Relaxed structures: TaSi2C3

Films of TaSi2C3 with (11-20) faces were cut to different thicknesses. Each has the bulk's composition, and bare surfaces. Indices refer to the conventional cell of the ordered crystal (P3m1). The in-plane lattice was held at the bulk's, and all atoms relaxed.

The (11-20) surface of TaSi2C3 (P3m1), 4.7 Å film, relaxed in PBEsol (VASP):
18
Lattice="8.0461 0 0 0 5.4684 0 0 0 16.1607" pbc="T T F"
C 6.53 4.631 6.402
C 3.994 2.719 6.513
C 1.332 0.988 6.612
Ta 7.4 0.97 6.555
Si 2.219 2.562 6.759
Si 4.78 4.321 6.791
Si 2.045 0.018 8.08
C 3.973 0.01 8.08
Si 4.586 1.815 8.08
C 6.465 1.991 8.08
C 1.48 3.697 8.08
Ta 7.39 3.833 8.08
Si 2.219 2.562 9.402
Si 4.78 4.321 9.369
C 1.332 0.988 9.549
Ta 7.4 0.97 9.606
C 3.994 2.719 9.647
C 6.53 4.631 9.758

The (11-20) surface of TaSi2C3 (P3m1), 6.3 Å film, relaxed in PBEsol (VASP):
24
Lattice="8.0461 0 0 0 5.4684 0 0 0 17.7411" pbc="T T F"
C 6.538 4.518 6.429
Ta 7.368 0.869 6.55
C 3.989 2.725 6.571
C 1.307 1.078 6.686
Si 2.228 2.611 6.826
Si 4.799 4.315 6.838
Si 2.067 0.05 8.05
Si 4.6 1.781 8.042
C 6.46 1.918 8.035
C 1.516 3.738 8.078
Ta 7.435 3.753 8.115
C 3.992 5.456 8.069
Ta 7.435 1.018 9.626
C 1.516 1.004 9.663
C 3.992 2.722 9.672
Si 2.067 2.784 9.692
Si 4.6 4.515 9.699
C 6.46 4.652 9.706
Si 4.799 1.58 10.903
Si 2.228 5.345 10.915
C 1.307 3.812 11.055
Ta 7.368 3.603 11.191
C 3.989 5.459 11.171
C 6.538 1.784 11.312

The (11-20) surface of TaSi2C3 (P3m1), 7.9 Å film, relaxed in PBEsol (VASP):
30
Lattice="8.0461 0 0 0 5.4684 0 0 0 19.3214" pbc="T T F"
C 6.504 4.544 6.385
Ta 7.372 0.887 6.535
C 3.974 2.715 6.585
C 1.302 1.038 6.692
Si 2.212 2.584 6.84
Si 4.779 4.306 6.839
Ta 7.403 3.753 8.028
Si 2.073 0.03 8.082
Si 4.616 1.793 8.074
C 6.495 1.913 8.05
C 1.506 3.714 8.121
C 3.993 5.467 8.082
C 1.562 0.933 9.661
Ta 7.484 0.987 9.661
Si 2.117 2.748 9.661
C 4.036 2.697 9.661
Si 4.605 4.536 9.661
C 6.488 4.635 9.661
Si 2.073 0.03 11.239
Si 4.616 1.793 11.248
C 1.506 3.714 11.201
C 3.993 5.467 11.24
C 6.495 1.913 11.271
Ta 7.403 3.753 11.294
Si 2.212 2.584 12.481
Si 4.779 4.306 12.483
C 1.302 1.038 12.629
C 3.974 2.715 12.736
Ta 7.372 0.887 12.786
C 6.504 4.544 12.936

The (11-20) surface of TaSi2C3 (P3m1), 9.5 Å film, relaxed in PBEsol (VASP):
36
Lattice="8.0461 0 0 0 5.4684 0 0 0 20.9018" pbc="T T F"
C 6.488 4.564 6.358
Ta 7.366 0.898 6.503
C 3.949 2.72 6.601
C 1.29 1.018 6.747
Si 2.194 2.575 6.875
Si 4.779 4.299 6.864
C 6.462 1.926 8.003
Ta 7.389 3.757 8.007
Si 2.08 0.01 8.124
Si 4.598 1.79 8.078
C 1.489 3.704 8.147
C 3.999 5.46 8.111
Ta 7.465 0.974 9.552
C 1.55 0.934 9.699
Si 2.125 2.742 9.687
C 4.04 2.714 9.673
Si 4.642 4.534 9.686
C 6.545 4.597 9.683
Si 2.125 0.008 11.214
Si 4.642 1.8 11.215
C 6.545 1.863 11.219
C 1.55 3.668 11.203
C 4.04 5.448 11.228
Ta 7.465 3.709 11.35
C 1.489 0.969 12.755
Si 2.08 2.744 12.777
C 3.999 2.726 12.791
Si 4.598 4.524 12.823
Ta 7.389 1.023 12.895
C 6.462 4.661 12.898
Si 4.779 1.564 14.038
Si 2.194 5.309 14.027
C 1.29 3.752 14.155
C 3.949 5.454 14.301
Ta 7.366 3.632 14.398
C 6.488 1.829 14.544
